Relaxed structures: Ta2O5

Films of Ta2O5 were cut with (010) or (110) faces. Each has the bulk's composition, and bare surfaces. The in-plane lattice was held at the bulk's, and all atoms relaxed.

The (110) surface of Ta2O5 (Cmmm), 11.1 Å film, relaxed in PBEsol (Quantum ESPRESSO):
21
Lattice="3.8636 0 0 0 6.7821 0 0 0 22.696" pbc="T T F"
O 0 4.977 6.565
O 1.932 2.967 6.714
Ta 0 3.11 7.153
O 0 1.152 7.5
Ta 0 6.151 8.071
O 1.932 6.04 8.268
O 0 3.758 8.871
O 0 6.077 10.148
O 1.932 4.059 10.78
Ta 0 4.03 10.892
O 0 2.179 11.348
Ta 0 0.329 11.804
O 1.932 0.3 11.916
O 0 5.064 12.547
O 0 0.601 13.825
O 1.932 5.101 14.428
Ta 0 4.99 14.625
O 0 3.207 15.196
Ta 0 1.249 15.543
O 1.932 1.392 15.982
O 0 6.164 16.131
